Monoclinic Cd5ZnSSe5 from first principles

The starting structure is that of CdSe (F-43m), with 1/6 of the Cd replaced by Zn and 1/6 of the Se replaced by S in one ordered arrangement.

The geometry is from PBE (VASP, 450 eV cutoff) under symmetry constraints. Values from the machine-learned potential SevenNet-l3i5 follow a separate relaxation.

Computing times, on virtual CPUs of a shared server
Method | k-points | One run
PBE (VASP) | 6×4×6 | not given
rSCAN (GPAW) | 6×4×6 | 19 min on 8 CPUs
HSEsol (VASP) | 4×2×4 | not given
SevenNet-l3i5 | n/a | under 1 s on 1 CPU
One run is the wall time to compute the 12-atom cell from scratch, at fixed geometry with those k-points, plus any analysis of its bands, orbitals and charges, which differs between methods.

The formation energy's elemental references include the S8 molecule.

Monoclinic, Cm (No. 8), with a = 22.357 Å, b = 4.291 Å, c = 7.448 Å, β = 109.4°
S 2a (0.2917, 0, 0.959)
Zn 2a (0.6670, 0, 0.335)
Se 2a (0.4576, 0, 0.792), 2a (0.9558, 0, 0.288), 2a (0.7849, 0, 0.451), 2a (0.1311, 0, 0.145), 2a (0.6280, 0, 0.613)
Cd 2a (0.0039, 0, 0.005), 2a (0.5010, 0, 0.500), 2a (0.3300, 0, 0.669), 2a (0.8291, 0, 0.156), 2a (0.1699, 0, 0.837)

Zn has 4 Se at 2.49 to 2.55 Å.

At 0 K, local-orbital RPBE in the program SIESTA finds no imaginary vibration at the zone centre.

Property | PBE | SevenNet-l3i5
Formation energy (eV/atom) | −0.631 | −0.641
Bulk modulus (GPa) | n/a | 48
Shear modulus (GPa) | n/a | 15